Crystal record: RbGeSbI6 (P312)

RbGeSbI6 was built from TlGeSbBr6 (P3) by replacing Br by I, then replacing Tl by Rb.

We optimised the atoms and lattice with plane-wave r2SCAN in our DFT code, keeping the symmetry. We then ran the hybrid HSE06 (VASP) on the result. For comparison we relaxed it with PBEsol (our DFT code).

Computing times, on virtual CPUs of a shared AMD EPYC server
Method | k-points | One run
r2SCAN (our DFT code) | 4×4×4 | 80 s on 1 CPU
PBEsol (our DFT code) | 4×4×4 | 43 s on 1 CPU
r2SCAN+SOC (our DFT code) | 4×4×4 | 1.8 min on 2 CPUs
TASK (VASP) | 4×4×4 | not given
TPSSh (VASP) | 2×2×2 | not given
HSE06 (VASP) | 2×2×2 | not given
One run is the wall time to compute the 9-atom cell from scratch, at fixed geometry with those k-points, plus any analysis of its bands, orbitals and charges, which differs between methods.

Spin-orbit coupling is left out of the properties listed below, though the crystal holds I and Sb. The formation energy's elemental references include the I2 molecule.

The crystal is trigonal, P312 (No. 149), with a = 7.758 Å, c = 8.126 Å. Its sites are Ge 1c (1/3, 2/3, 0); I 6l (0.0026, 0.3699, 0.217); Sb 1e (2/3, 1/3, 0); Rb 1b (0, 0, 1/2). Rb has 6 I at 3.67 Å; Ge has 6 I at 3.02 Å; Sb has 6 I at 3.04 Å.

Band gap (eV): r2SCAN gives 2.57, HSE06 gives 2.96, PBEsol gives 2.26
Formation energy (eV/atom): r2SCAN gives −0.799, PBEsol gives −0.782
Volume per atom (Å³): r2SCAN gives 47.06, PBEsol gives 45.33
Bulk modulus (GPa): PBEsol gives 9
Harmonic-mean electron mass (m_e): r2SCAN gives 0.624, PBEsol gives 0.516
Harmonic-mean hole mass (m_e): r2SCAN gives 3.41, PBEsol gives 3.80

In r2SCAN the gap is indirect; the valence edge is mainly I p; the conduction edge is mainly Sb p and I p. TASK in the program VASP disagrees on the harmonic-mean hole mass, giving 6.44 m_e. Local-orbital vdW-DF2 in the program SIESTA disagrees on the formation energy, giving −1.098 eV/atom.

At 0 K, r2SCAN finds a vibration that is very soft or unstable.